Crystal record: ScCd2NbO6 (P4/mmm)

This crystal was derived from ScCd2VO6 (P4/mmm; itself made from SrTiO3 by substitution) by replacing V by Nb.

How was it computed?
PBEsol: plane-wave DFT (Quantum ESPRESSO), gave the structure
PET-OMat-S: machine-learned potential, relaxed for itself

Computing times, on virtual CPUs of a shared server
Method | k-points | One run
PBEsol (Quantum ESPRESSO) | 8×8×4 | 1.9 min on 6 CPUs
PET-OMat-S | n/a | under 1 s on 1 CPU
One run is the wall time to compute the 10-atom cell from scratch, at fixed geometry with those k-points, plus any analysis of its bands, orbitals and charges, which differs between methods.

A machine-learned potential finds that this structure, once disturbed, distorts and gains at least 201 meV per atom. The density of states is a broadened average over interpolated bands, and can be 20% or more from the value at the Fermi level itself. The orbitals' densities at the program's own Fermi level add up to more than the PBEsol density of states. Two such values in three are over 10% too low, and some by half.

Where are the atoms?
The crystal is tetragonal (P4/mmm). Its primitive cell in JSON:
{"lattice_angstrom": [[3.9758, 0.0, 0.0], [0.0, 3.9758, 0.0], [0.0, 0.0, 8.0306]], "species": ["O", "O", "O", "O", "O", "O", "Sc", "Nb", "Cd", "Cd"], "fractional": [[0.0, 0.5, 0.0], [0.5, 0.0, 0.0], [0.5, 0.5, 0.7574], [0.0, 0.5, 0.5], [0.5, 0.0, 0.5], [0.5, 0.5, 0.2426], [0.5, 0.5, 0.5], [0.5, 0.5, 0.0], [0.0, 0.0, 0.7017], [0.0, 0.0, 0.2983]]}

What does the calculation predict?
Formation energy (eV/atom): PBEsol gives −2.057
Volume per atom (Å³): PBEsol gives 12.69, PET-OMat-S gives 13.33
Density of states at E_F (states/eV per atom): PBEsol gives 0.04

It has no band gap in PBEsol, and the states at the Fermi level are mainly O p.

What is known of its stability?
At 0 K, PET-OMat-S finds it unstable, with imaginary vibration at the zone centre (down to 224i cm⁻¹).